Relaxed structures: CdSe

In CdSe, one Cd atom in 18 was replaced by Mn, Mo or Te. All runs used one cell of 36 atoms, in which the atoms and the lattice relaxed.

Mn substituting for Cd in CdSe (P63mc), 1 in 18, spin-polarized, relaxed in r2SCAN:
{"group": "R3m", "cell": {"a": 12.989, "c": 21.184}, "sites": [["Cd", "3a", 0, 0, 0.2225], ["Cd", "3a", 0, 0, 0.5556], ["Cd", "9b", 0.2206, 0.1103, 0.0547], ["Cd", "9b", 0.2214, 0.1107, 0.7238], ["Cd", "9b", 0.2221, 0.4442, 0.0556], ["Cd", "18c", 0.0012, 0.3344, 0.5555], ["Mn", "3a", 0, 0, 0.8889], ["Se", "3a", 0, 0, 0.0095], ["Se", "3a", 0, 0, 0.3477], ["Se", "3a", 0, 0, 0.6809], ["Se", "9b", 0.2145, 0.1073, 0.8496], ["Se", "9b", 0.222, 0.111, 0.1803], ["Se", "9b", 0.222, 0.444, 0.1811], ["Se", "18c", 0.0007, 0.3337, 0.3478]]}

Mn substituting for Cd in CdSe (P63mc), 1 in 18, spin-polarized, relaxed in PBEsol:
{"group": "R3m", "cell": {"a": 12.866, "c": 21.0}, "sites": [["Cd", "3a", 0, 0, 0.2225], ["Cd", "3a", 0, 0, 0.5557], ["Cd", "9b", 0.2201, 0.11, 0.0545], ["Cd", "9b", 0.2212, 0.1106, 0.7242], ["Cd", "9b", 0.222, 0.4441, 0.0557], ["Cd", "18c", 0.0015, 0.3347, 0.5555], ["Mn", "3a", 0, 0, 0.8889], ["Se", "3a", 0, 0, 0.0081], ["Se", "3a", 0, 0, 0.3477], ["Se", "3a", 0, 0, 0.681], ["Se", "9b", 0.2126, 0.1063, 0.85], ["Se", "9b", 0.222, 0.111, 0.1801], ["Se", "9b", 0.222, 0.444, 0.1811], ["Se", "18c", 0.0008, 0.3338, 0.3478]]}

Mn substituting for Cd in CdSe (P63mc), 1 in 18, spin-polarized, relaxed in r2SCAN+rVV10:
{"group": "R3m", "cell": {"a": 12.917, "c": 21.08}, "sites": [["Cd", "3a", 0, 0, 0.2225], ["Cd", "3a", 0, 0, 0.5556], ["Cd", "9b", 0.2205, 0.1102, 0.0548], ["Cd", "9b", 0.2214, 0.1107, 0.7239], ["Cd", "9b", 0.222, 0.4441, 0.0556], ["Cd", "18c", 0.0012, 0.3344, 0.5556], ["Mn", "3a", 0, 0, 0.889], ["Se", "3a", 0, 0, 0.0094], ["Se", "3a", 0, 0, 0.3477], ["Se", "3a", 0, 0, 0.6809], ["Se", "9b", 0.2144, 0.1072, 0.8496], ["Se", "9b", 0.222, 0.444, 0.181], ["Se", "9b", 0.222, 0.111, 0.1803], ["Se", "18c", 0.0008, 0.3338, 0.3478]]}

Mn substituting for Cd in CdSe (P63mc), 1 in 18, spin-polarized, relaxed in HSE06:
{"group": "R3m", "cell": {"a": 13.018, "c": 21.222}, "sites": [["Cd", "3a", 0, 0, 0.2224], ["Cd", "3a", 0, 0, 0.5557], ["Cd", "9b", 0.2209, 0.1105, 0.0548], ["Cd", "9b", 0.2216, 0.1108, 0.7235], ["Cd", "9b", 0.2221, 0.4443, 0.0557], ["Cd", "18c", 0.0009, 0.3342, 0.5556], ["Mn", "3a", 0, 0, 0.8888], ["Se", "3a", 0, 0, 0.0104], ["Se", "3a", 0, 0, 0.3477], ["Se", "3a", 0, 0, 0.681], ["Se", "9b", 0.2161, 0.108, 0.8492], ["Se", "9b", 0.222, 0.111, 0.1804], ["Se", "9b", 0.2221, 0.4441, 0.1811], ["Se", "18c", 0.0005, 0.3336, 0.3478]]}

Mo substituting for Cd in CdSe (P63mc), 1 in 18, spin-polarized, relaxed in r2SCAN:
{"group": "R3m", "cell": {"a": 12.994, "c": 21.211}, "sites": [["Cd", "3a", 0, 0, 0.2233], ["Cd", "3a", 0, 0, 0.556], ["Cd", "9b", 0.22, 0.11, 0.0537], ["Cd", "9b", 0.2211, 0.1106, 0.7238], ["Cd", "9b", 0.2222, 0.4444, 0.0562], ["Cd", "18c", 0.0016, 0.3338, 0.8895], ["Mo", "3a", 0, 0, 0.8862], ["Se", "3a", 0, 0, 0.0044], ["Se", "3a", 0, 0, 0.3481], ["Se", "3a", 0, 0, 0.6811], ["Se", "9b", 0.2103, 0.1052, 0.8507], ["Se", "9b", 0.221, 0.1105, 0.1793], ["Se", "9b", 0.2221, 0.4441, 0.1815], ["Se", "18c", 0.0007, 0.3334, 0.3482]]}

Mo substituting for Cd in CdSe (P63mc), 1 in 18, spin-polarized, relaxed in PBEsol (doubtful):
{"group": "R3m", "cell": {"a": 12.889, "c": 21.048}, "sites": [["Cd", "3a", 0, 0, 0.2233], ["Cd", "3a", 0, 0, 0.5563], ["Cd", "9b", 0.2196, 0.1098, 0.0536], ["Cd", "9b", 0.2213, 0.1106, 0.724], ["Cd", "9b", 0.2221, 0.111, 0.3895], ["Cd", "18c", 0.0018, 0.3347, 0.8897], ["Mo", "3a", 0, 0, 0.8852], ["Se", "3a", 0, 0, 0.0018], ["Se", "3a", 0, 0, 0.3479], ["Se", "3a", 0, 0, 0.6814], ["Se", "9b", 0.2088, 0.1044, 0.8513], ["Se", "9b", 0.221, 0.1105, 0.179], ["Se", "9b", 0.2222, 0.1111, 0.5148], ["Se", "18c", 0.0007, 0.3334, 0.3484]]}

Mo substituting for Cd in CdSe (P63mc), 1 in 18, spin-polarized, relaxed in r2SCAN+rVV10:
{"group": "R3m", "cell": {"a": 12.922, "c": 21.109}, "sites": [["Cd", "3a", 0, 0, 0.2234], ["Cd", "3a", 0, 0, 0.5564], ["Cd", "9b", 0.2196, 0.1098, 0.0537], ["Cd", "9b", 0.2214, 0.1107, 0.724], ["Cd", "9b", 0.2222, 0.4443, 0.0562], ["Cd", "18c", 0.0016, 0.3339, 0.8895], ["Mo", "3a", 0, 0, 0.8859], ["Se", "3a", 0, 0, 0.0042], ["Se", "3a", 0, 0, 0.3481], ["Se", "3a", 0, 0, 0.6814], ["Se", "9b", 0.2111, 0.1055, 0.8506], ["Se", "9b", 0.221, 0.1105, 0.1792], ["Se", "9b", 0.2221, 0.4443, 0.1815], ["Se", "18c", 0.0007, 0.3334, 0.3482]]}

Te substituting for Cd in CdSe (P63mc), 1 in 18, relaxed in r2SCAN:
{"group": "R3m", "cell": {"a": 13.013, "c": 21.646}, "sites": [["Cd", "3a", 0, 0, 0.2255], ["Cd", "3a", 0, 0, 0.5534], ["Cd", "9b", 0.2137, 0.1068, 0.0615], ["Cd", "9b", 0.2216, 0.4431, 0.3837], ["Cd", "9b", 0.2217, 0.4434, 0.0569], ["Cd", "18c", 0.0013, 0.3368, 0.8938], ["Se", "3a", 0, 0, 0.019], ["Se", "3a", 0, 0, 0.3496], ["Se", "3a", 0, 0, 0.676], ["Se", "9b", 0.2119, 0.4238, 0.508], ["Se", "9b", 0.2213, 0.4426, 0.1809], ["Se", "9b", 0.2217, 0.4433, 0.8517], ["Se", "18c", 0.0044, 0.3367, 0.6824], ["Te", "3a", 0, 0, 0.8513]]}

Te substituting for Cd in CdSe (P63mc), 1 in 18, relaxed in PBEsol:
{"group": "R3m", "cell": {"a": 12.9, "c": 21.438}, "sites": [["Cd", "3a", 0, 0, 0.226], ["Cd", "3a", 0, 0, 0.5549], ["Cd", "9b", 0.2121, 0.1061, 0.0609], ["Cd", "9b", 0.2211, 0.4422, 0.384], ["Cd", "9b", 0.2217, 0.4435, 0.0572], ["Cd", "18c", 0.002, 0.3374, 0.8938], ["Se", "3a", 0, 0, 0.015], ["Se", "3a", 0, 0, 0.3499], ["Se", "3a", 0, 0, 0.6777], ["Se", "9b", 0.2115, 0.4231, 0.5082], ["Se", "9b", 0.2216, 0.4432, 0.1812], ["Se", "9b", 0.2221, 0.4442, 0.8511], ["Se", "18c", 0.0046, 0.3371, 0.6826], ["Te", "3a", 0, 0, 0.8513]]}

Te substituting for Cd in CdSe (P63mc), 1 in 18, relaxed in r2SCAN+rVV10:
{"group": "R3m", "cell": {"a": 12.934, "c": 21.543}, "sites": [["Cd", "3a", 0, 0, 0.2261], ["Cd", "3a", 0, 0, 0.5528], ["Cd", "9b", 0.2126, 0.1063, 0.0617], ["Cd", "9b", 0.2216, 0.4432, 0.0572], ["Cd", "9b", 0.2217, 0.4435, 0.3835], ["Cd", "18c", 0.0014, 0.3365, 0.8941], ["Se", "3a", 0, 0, 0.0167], ["Se", "3a", 0, 0, 0.35], ["Se", "3a", 0, 0, 0.6755], ["Se", "9b", 0.2115, 0.4229, 0.5077], ["Se", "9b", 0.2211, 0.4422, 0.181], ["Se", "9b", 0.2218, 0.4436, 0.8516], ["Se", "18c", 0.0048, 0.337, 0.6826], ["Te", "3a", 0, 0, 0.8508]]}

Te substituting for Cd in CdSe (P63mc), 1 in 18, relaxed in HSE06:
{"group": "R3m", "cell": {"a": 13.043, "c": 21.653}, "sites": [["Cd", "3a", 0, 0, 0.225], ["Cd", "3a", 0, 0, 0.5545], ["Cd", "9b", 0.2144, 0.1072, 0.0611], ["Cd", "9b", 0.2212, 0.4424, 0.3839], ["Cd", "9b", 0.2218, 0.4437, 0.0569], ["Cd", "18c", 0.0014, 0.3368, 0.8934], ["Se", "3a", 0, 0, 0.0201], ["Se", "3a", 0, 0, 0.3495], ["Se", "3a", 0, 0, 0.6773], ["Se", "9b", 0.2128, 0.4256, 0.5083], ["Se", "9b", 0.2216, 0.4432, 0.1811], ["Se", "9b", 0.2217, 0.4433, 0.8515], ["Se", "18c", 0.0039, 0.3365, 0.6823], ["Te", "3a", 0, 0, 0.8518]]}
